Relaxed structures: Ta2AlC

In Ta2AlC, one Ta atom in 16 was replaced by Li, Co or Ir. All runs used one cell of 32 atoms, in which the atoms and the lattice relaxed.

Ta2AlC (P63/mmc), relaxed in r2SCAN+rVV10:
{"group": "P6_3/mmc", "cell": {"a": 3.07, "c": 13.913}, "sites": [["Al", "2d", "1/3", "2/3", 0.75], ["C", "2a", 0, 0, 0], ["Ta", "4f", "1/3", "2/3", 0.0901]]}

Ta2AlC (P63/mmc), relaxed in HSEsol:
{"group": "P6_3/mmc", "cell": {"a": 3.06, "c": 13.815}, "sites": [["Al", "2c", "1/3", "2/3", 0.25], ["C", "2a", 0, 0, 0], ["Ta", "4f", "1/3", "2/3", 0.5895]]}

Li substituting for Ta in Ta2AlC (P63/mmc), 1 in 16, relaxed in r2SCAN:
{"group": "P3m1", "cell": {"a": 6.153, "c": 13.919}, "sites": [["Al", "1a", 0, 0, 0.2504], ["Al", "1c", "2/3", "1/3", 0.7481], ["Al", "3d", 0.0052, 0.5026, 0.2507], ["Al", "3d", 0.1628, 0.3256, 0.7492], ["C", "1b", "1/3", "2/3", 0.0003], ["C", "1b", "1/3", "2/3", 0.5015], ["C", "3d", 0.3343, 0.1671, 0.0003], ["C", "3d", 0.3369, 0.1684, 0.5014], ["Li", "1a", 0, 0, 0.5849], ["Ta", "1a", 0, 0, 0.9099], ["Ta", "1c", "2/3", "1/3", 0.0918], ["Ta", "1c", "2/3", "1/3", 0.4053], ["Ta", "3d", 0.0002, 0.5001, 0.9104], ["Ta", "3d", 0.1653, 0.3306, 0.4127], ["Ta", "3d", 0.1665, 0.3331, 0.0904], ["Ta", "3d", 0.5029, 0.0059, 0.5874]]}

Li substituting for Ta in Ta2AlC (P63/mmc), 1 in 16, relaxed in PBEsol:
{"group": "P3m1", "cell": {"a": 6.134, "c": 13.853}, "sites": [["Al", "1a", 0, 0, 0.2502], ["Al", "1c", "2/3", "1/3", 0.7483], ["Al", "3d", 0.0039, 0.502, 0.2506], ["Al", "3d", 0.1629, 0.3258, 0.7492], ["C", "1b", "1/3", "2/3", 0.0003], ["C", "1b", "1/3", "2/3", 0.5012], ["C", "3d", 0.3341, 0.1671, 0.0002], ["C", "3d", 0.336, 0.168, 0.5016], ["Li", "1a", 0, 0, 0.585], ["Ta", "1a", 0, 0, 0.9104], ["Ta", "1c", "2/3", "1/3", 0.0911], ["Ta", "1c", "2/3", "1/3", 0.4063], ["Ta", "3d", 0.0002, 0.5001, 0.9107], ["Ta", "3d", 0.1653, 0.3306, 0.4128], ["Ta", "3d", 0.1666, 0.3331, 0.09], ["Ta", "3d", 0.5026, 0.0052, 0.5872]]}

Li substituting for Ta in Ta2AlC (P63/mmc), 1 in 16, relaxed in r2SCAN+rVV10:
{"group": "P3m1", "cell": {"a": 6.14, "c": 13.897}, "sites": [["Al", "1a", 0, 0, 0.2504], ["Al", "1c", "2/3", "1/3", 0.7482], ["Al", "3d", 0.0048, 0.5024, 0.2508], ["Al", "3d", 0.1626, 0.3252, 0.7491], ["C", "1b", "1/3", "2/3", 0.0003], ["C", "1b", "1/3", "2/3", 0.5014], ["C", "3d", 0.3343, 0.1671, 0.0002], ["C", "3d", 0.3365, 0.1682, 0.5016], ["Li", "1a", 0, 0, 0.5851], ["Ta", "1a", 0, 0, 0.9098], ["Ta", "1c", "2/3", "1/3", 0.0918], ["Ta", "1c", "2/3", "1/3", 0.4055], ["Ta", "3d", 0.0003, 0.5001, 0.9102], ["Ta", "3d", 0.1653, 0.3306, 0.4125], ["Ta", "3d", 0.1665, 0.3331, 0.0905], ["Ta", "3d", 0.5028, 0.0057, 0.5876]]}

Li substituting for Ta in Ta2AlC (P63/mmc), 1 in 16, relaxed in HSE06:
{"group": "P3m1", "cell": {"a": 6.149, "c": 13.887}, "sites": [["Al", "1a", 0, 0, 0.2503], ["Al", "1c", "2/3", "1/3", 0.7481], ["Al", "3d", 0.0047, 0.5024, 0.2507], ["Al", "3d", 0.1625, 0.325, 0.7492], ["C", "1b", "1/3", "2/3", 0.0003], ["C", "1b", "1/3", "2/3", 0.5015], ["C", "3d", 0.3342, 0.1671, 0.0002], ["C", "3d", 0.3367, 0.1684, 0.5017], ["Li", "1a", 0, 0, 0.5844], ["Ta", "1a", 0, 0, 0.9102], ["Ta", "1c", "2/3", "1/3", 0.0912], ["Ta", "1c", "2/3", "1/3", 0.4057], ["Ta", "3d", 0.0003, 0.5001, 0.9108], ["Ta", "3d", 0.1653, 0.3307, 0.4131], ["Ta", "3d", 0.1665, 0.3331, 0.09], ["Ta", "3d", 0.5029, 0.0058, 0.5871]]}

Li substituting for Ta in Ta2AlC (P63/mmc), 1 in 16, relaxed in HSEsol:
{"group": "P3m1", "cell": {"a": 6.115, "c": 13.821}, "sites": [["Al", "1a", 0, 0, 0.2502], ["Al", "1c", "2/3", "1/3", 0.7482], ["Al", "3d", 0.0048, 0.5024, 0.2507], ["Al", "3d", 0.1626, 0.3251, 0.7492], ["C", "1b", "1/3", "2/3", 0.0003], ["C", "1b", "1/3", "2/3", 0.5015], ["C", "3d", 0.3342, 0.1671, 0.0003], ["C", "3d", 0.3365, 0.1683, 0.5017], ["Li", "1a", 0, 0, 0.5844], ["Ta", "1a", 0, 0, 0.9102], ["Ta", "1c", "2/3", "1/3", 0.0912], ["Ta", "1c", "2/3", "1/3", 0.4057], ["Ta", "3d", 0.0003, 0.5001, 0.9108], ["Ta", "3d", 0.1654, 0.3308, 0.413], ["Ta", "3d", 0.1666, 0.3331, 0.09], ["Ta", "3d", 0.5028, 0.0056, 0.5871]]}

Co substituting for Ta in Ta2AlC (P63/mmc), 1 in 16, relaxed in r2SCAN:
{"group": "P3m1", "cell": {"a": 6.154, "c": 13.767}, "sites": [["Al", "1a", 0, 0, 0.2513], ["Al", "1c", "2/3", "1/3", 0.7479], ["Al", "3d", 0.0024, 0.5012, 0.252], ["Al", "3d", 0.154, 0.308, 0.7458], ["C", "1b", "1/3", "2/3", 0.5025], ["C", "1b", "1/3", "2/3", 0.9991], ["C", "3d", 0.3354, 0.1677, 0.9989], ["C", "3d", 0.3354, 0.1677, 0.5032], ["Co", "1a", 0, 0, 0.5797], ["Ta", "1a", 0, 0, 0.9099], ["Ta", "1c", "2/3", "1/3", 0.0907], ["Ta", "1c", "2/3", "1/3", 0.4103], ["Ta", "3d", 0.0001, 0.5, 0.5917], ["Ta", "3d", 0.0012, 0.5006, 0.9073], ["Ta", "3d", 0.1655, 0.331, 0.4141], ["Ta", "3d", 0.1666, 0.3332, 0.0898]]}

Co substituting for Ta in Ta2AlC (P63/mmc), 1 in 16, relaxed in PBEsol:
{"group": "P3m1", "cell": {"a": 6.133, "c": 13.718}, "sites": [["Al", "1a", 0, 0, 0.2512], ["Al", "1c", "2/3", "1/3", 0.7481], ["Al", "3d", 0.0018, 0.5009, 0.2519], ["Al", "3d", 0.1554, 0.3107, 0.7463], ["C", "1b", "1/3", "2/3", 0.5023], ["C", "1b", "1/3", "2/3", 0.9993], ["C", "3d", 0.335, 0.1675, 0.5032], ["C", "3d", 0.3351, 0.1675, 0.9992], ["Co", "1a", 0, 0, 0.5761], ["Ta", "1a", 0, 0, 0.9103], ["Ta", "1c", "2/3", "1/3", 0.0905], ["Ta", "1c", "2/3", "1/3", 0.4109], ["Ta", "3d", 0.0004, 0.5002, 0.5914], ["Ta", "3d", 0.001, 0.5005, 0.9081], ["Ta", "3d", 0.1657, 0.3314, 0.414], ["Ta", "3d", 0.1666, 0.3333, 0.0896]]}

Co substituting for Ta in Ta2AlC (P63/mmc), 1 in 16, relaxed in r2SCAN+rVV10:
{"group": "P3m1", "cell": {"a": 6.139, "c": 13.748}, "sites": [["Al", "1a", 0, 0, 0.2513], ["Al", "1c", "2/3", "1/3", 0.7479], ["Al", "3d", 0.0023, 0.5011, 0.252], ["Al", "3d", 0.1541, 0.3081, 0.7458], ["C", "1b", "1/3", "2/3", 0.5024], ["C", "1b", "1/3", "2/3", 0.9991], ["C", "3d", 0.3351, 0.1675, 0.5033], ["C", "3d", 0.3354, 0.1677, 0.9989], ["Co", "1a", 0, 0, 0.5802], ["Ta", "1a", 0, 0, 0.9098], ["Ta", "1c", "2/3", "1/3", 0.0908], ["Ta", "1c", "2/3", "1/3", 0.4102], ["Ta", "3d", 0.0002, 0.5001, 0.5919], ["Ta", "3d", 0.0012, 0.5006, 0.9071], ["Ta", "3d", 0.1655, 0.331, 0.4138], ["Ta", "3d", 0.1666, 0.3332, 0.0899]]}

Co substituting for Ta in Ta2AlC (P63/mmc), 1 in 16, relaxed in HSE06:
{"group": "P3m1", "cell": {"a": 6.146, "c": 13.75}, "sites": [["Al", "1a", 0, 0, 0.2513], ["Al", "1c", "2/3", "1/3", 0.7478], ["Al", "3d", 0.0018, 0.5009, 0.252], ["Al", "3d", 0.1551, 0.3102, 0.7463], ["C", "1b", "1/3", "2/3", 0.5021], ["C", "1b", "1/3", "2/3", 0.9995], ["C", "3d", 0.3349, 0.1674, 0.5033], ["C", "3d", 0.3349, 0.1675, 0.9992], ["Co", "1a", 0, 0, 0.5764], ["Ta", "1a", 0, 0, 0.9099], ["Ta", "1c", "2/3", "1/3", 0.0906], ["Ta", "1c", "2/3", "1/3", 0.4103], ["Ta", "3d", 0.0005, 0.5003, 0.5911], ["Ta", "3d", 0.0011, 0.5005, 0.9084], ["Ta", "3d", 0.1656, 0.3313, 0.414], ["Ta", "3d", 0.1665, 0.3331, 0.0897]]}

Co substituting for Ta in Ta2AlC (P63/mmc), 1 in 16, relaxed in HSEsol:
{"group": "P3m1", "cell": {"a": 6.119, "c": 13.663}, "sites": [["Al", "1a", 0, 0, 0.2515], ["Al", "1c", "2/3", "1/3", 0.7479], ["Al", "3d", 0.0015, 0.5007, 0.2522], ["Al", "3d", 0.1549, 0.3099, 0.7461], ["C", "1b", "1/3", "2/3", 0.5024], ["C", "1b", "1/3", "2/3", 0.9995], ["C", "3d", 0.3349, 0.1675, 0.9993], ["C", "3d", 0.3356, 0.1678, 0.5031], ["Co", "1a", 0, 0, 0.5733], ["Ta", "1a", 0, 0, 0.91], ["Ta", "1c", "2/3", "1/3", 0.0907], ["Ta", "1c", "2/3", "1/3", 0.411], ["Ta", "3d", 0.0007, 0.5003, 0.5915], ["Ta", "3d", 0.0011, 0.5005, 0.9083], ["Ta", "3d", 0.1657, 0.3313, 0.4144], ["Ta", "3d", 0.1666, 0.3332, 0.0898]]}

Ir substituting for Ta in Ta2AlC (P63/mmc), 1 in 16, relaxed in r2SCAN:
{"group": "P3m1", "cell": {"a": 6.159, "c": 13.816}, "sites": [["Al", "1a", 0, 0, 0.2504], ["Al", "1c", "2/3", "1/3", 0.7481], ["Al", "3d", 0.0041, 0.5021, 0.2508], ["Al", "3d", 0.1574, 0.3147, 0.7477], ["C", "1b", "1/3", "2/3", 0.5008], ["C", "1b", "1/3", "2/3", 0.9988], ["C", "3d", 0.3358, 0.1679, 0.999], ["C", "3d", 0.3405, 0.1702, 0.5006], ["Ir", "1a", 0, 0, 0.6013], ["Ta", "1a", 0, 0, 0.9116], ["Ta", "1c", "2/3", "1/3", 0.0903], ["Ta", "1c", "2/3", "1/3", 0.4072], ["Ta", "3d", 0.0003, 0.5002, 0.9073], ["Ta", "3d", 0.001, 0.5005, 0.5897], ["Ta", "3d", 0.1655, 0.3311, 0.4126], ["Ta", "3d", 0.1668, 0.3336, 0.0894]]}

Ir substituting for Ta in Ta2AlC (P63/mmc), 1 in 16, relaxed in PBEsol:
{"group": "P3m1", "cell": {"a": 6.139, "c": 13.75}, "sites": [["Al", "1a", 0, 0, 0.2504], ["Al", "1c", "2/3", "1/3", 0.7482], ["Al", "3d", 0.0031, 0.5016, 0.2508], ["Al", "3d", 0.1581, 0.3161, 0.7478], ["C", "1b", "1/3", "2/3", 0.5008], ["C", "1b", "1/3", "2/3", 0.9987], ["C", "3d", 0.3356, 0.1678, 0.999], ["C", "3d", 0.3393, 0.1697, 0.501], ["Ir", "1a", 0, 0, 0.5981], ["Ta", "1a", 0, 0, 0.9117], ["Ta", "1c", "2/3", "1/3", 0.0899], ["Ta", "1c", "2/3", "1/3", 0.4081], ["Ta", "3d", 0.0002, 0.5001, 0.9077], ["Ta", "3d", 0.0012, 0.5006, 0.5898], ["Ta", "3d", 0.1658, 0.3316, 0.4128], ["Ta", "3d", 0.1668, 0.3336, 0.0891]]}

Ir substituting for Ta in Ta2AlC (P63/mmc), 1 in 16, relaxed in r2SCAN+rVV10:
{"group": "P3m1", "cell": {"a": 6.144, "c": 13.8}, "sites": [["Al", "1a", 0, 0, 0.2504], ["Al", "1c", "2/3", "1/3", 0.7481], ["Al", "3d", 0.0038, 0.5019, 0.2508], ["Al", "3d", 0.1575, 0.3149, 0.7477], ["C", "1b", "1/3", "2/3", 0.5007], ["C", "1b", "1/3", "2/3", 0.9988], ["C", "3d", 0.3358, 0.1679, 0.999], ["C", "3d", 0.3401, 0.1701, 0.5008], ["Ir", "1a", 0, 0, 0.6008], ["Ta", "1a", 0, 0, 0.9114], ["Ta", "1c", "2/3", "1/3", 0.0904], ["Ta", "1c", "2/3", "1/3", 0.4073], ["Ta", "3d", 0.0004, 0.5002, 0.9071], ["Ta", "3d", 0.0011, 0.5005, 0.59], ["Ta", "3d", 0.1656, 0.3312, 0.4124], ["Ta", "3d", 0.1668, 0.3336, 0.0896]]}

Ir substituting for Ta in Ta2AlC (P63/mmc), 1 in 16, relaxed in HSE06:
{"group": "P3m1", "cell": {"a": 6.165, "c": 13.739}, "sites": [["Al", "1a", 0, 0, 0.2507], ["Al", "1c", "2/3", "1/3", 0.7479], ["Al", "3d", 0.0041, 0.5021, 0.251], ["Al", "3d", 0.156, 0.312, 0.7473], ["C", "1b", "1/3", "2/3", 0.5013], ["C", "1b", "1/3", "2/3", 0.9987], ["C", "3d", 0.3358, 0.1679, 0.9989], ["C", "3d", 0.3424, 0.1712, 0.5006], ["Ir", "1a", 0, 0, 0.5978], ["Ta", "1a", 0, 0, 0.9117], ["Ta", "1c", "2/3", "1/3", 0.0899], ["Ta", "1c", "2/3", "1/3", 0.408], ["Ta", "3d", 0.0002, 0.5001, 0.9076], ["Ta", "3d", 0.0016, 0.5008, 0.5899], ["Ta", "3d", 0.1656, 0.3312, 0.4137], ["Ta", "3d", 0.1669, 0.3337, 0.089]]}

Ir substituting for Ta in Ta2AlC (P63/mmc), 1 in 16, relaxed in HSEsol:
{"group": "P3m1", "cell": {"a": 6.131, "c": 13.671}, "sites": [["Al", "1a", 0, 0, 0.2506], ["Al", "1c", "2/3", "1/3", 0.748], ["Al", "3d", 0.0039, 0.5019, 0.251], ["Al", "3d", 0.156, 0.3121, 0.7474], ["C", "1b", "1/3", "2/3", 0.5013], ["C", "1b", "1/3", "2/3", 0.9986], ["C", "3d", 0.3358, 0.1679, 0.9989], ["C", "3d", 0.3417, 0.1709, 0.5009], ["Ir", "1a", 0, 0, 0.5968], ["Ta", "1a", 0, 0, 0.9116], ["Ta", "1c", "2/3", "1/3", 0.0899], ["Ta", "1c", "2/3", "1/3", 0.4081], ["Ta", "3d", 0.0003, 0.5001, 0.9075], ["Ta", "3d", 0.0015, 0.5008, 0.5902], ["Ta", "3d", 0.1657, 0.3314, 0.4136], ["Ta", "3d", 0.1668, 0.3337, 0.0889]]}
